NaCaPbNbO6 (F-43m)

NaCaPbNbO6 was modelled from NaSrSnNbO6 (F-43m) by replacing Sn by Pb, then replacing Sr by Ca.

We optimised the atoms and lattice with plane-wave HSE06 in VASP, keeping the symmetry. For comparison we relaxed it with r2SCAN (VASP) and the machine-learned potential MACE-MPA-0.

Computing times, on virtual CPUs of a shared Intel Xeon server
Method | k-points | One run
HSE06 (VASP) | 3×3×3 | not given
r2SCAN (VASP) | 5×5×5 | not given
TPSS (VASP) | 5×5×5 | not given
TASK (GPAW) | 5×5×5 | 6.4 min on 2 CPUs
DD-RSH-CAM (VASP) | 3×3×3 | not given
HSE06+BSE (VASP) | 6×6×6 | not given
MACE-MPA-0 | n/a | under 1 s on 1 CPU
One run is the wall time to compute the 10-atom cell from scratch, at fixed geometry with those k-points, plus any analysis of its bands, orbitals and charges, which differs between methods. One run of DD-RSH-CAM (VASP) leaves out the run for its permittivity. Semilocal runs correct the energies, forces and stresses of HSE06 (VASP) for a coarse k-mesh, and a single run's time leaves them out. The time of a method with +BSE in its name includes its semilocal bands and screening, but not the run whose gap it borrows.

A machine-learned potential finds that this structure, once disturbed, distorts and gains at least 138 meV per atom. Spin-orbit coupling is left out of the properties listed below, though the crystal holds Pb. The HSE06 k-mesh is coarse, which can put its gap about 0.05 eV off.

Property | HSE06 | r2SCAN | MACE-MPA-0
Band gap (eV) | 3.66 | 2.45 | n/a
Formation energy (eV/atom) | −2.081 | −2.242 | −2.105
Volume per atom (Å³) | 13.35 | 13.52 | 14.16
Harmonic-mean electron mass (m_e) | 0.303 | 0.299 | n/a
Highest TO phonon at Γ (cm⁻¹) | n/a | n/a | 796

In HSE06 the gap is nearly direct; the valence edge is mainly O p. The hybrid DD-RSH-CAM in the program VASP disagrees on the band gap, giving 4.65 eV. Excitons were added by the Bethe-Salpeter equation (HSE06+BSE, in VASP), on r2SCAN bands moved rigidly to the gap of HSE06. The equation's k-mesh and limited bands can put its refractive index 5% off, or 10% near the absorption edge. HSE06's gap is often 1 to 3 eV too narrow in a wide-gap crystal, and about 1 eV in a thin film, which puts the excitons too low by as much, and an index up to 15% too high. In HSE06+BSE, the mean refractive index at 589 nm is 2.23.

At 0 K, PBEsol in the program VASP finds it unstable, with imaginary vibration at the zone centre (down to 209i cm⁻¹).

The crystal is cubic (F-43m). Its primitive cell in extended XYZ format, in Å:
10
Lattice="0 4.0561 4.0561 4.0561 0 4.0561 4.0561 4.0561 0" pbc="T T T"
O 0.075 2.028 2.028
O 2.028 2.028 3.981
O 3.981 2.028 2.028
O 2.028 2.028 0.075
O 2.028 0.075 2.028
O 2.028 3.981 2.028
Na 0 0 0
Ca 4.056 4.056 4.056
Nb 2.028 2.028 2.028
Pb 6.084 6.084 6.084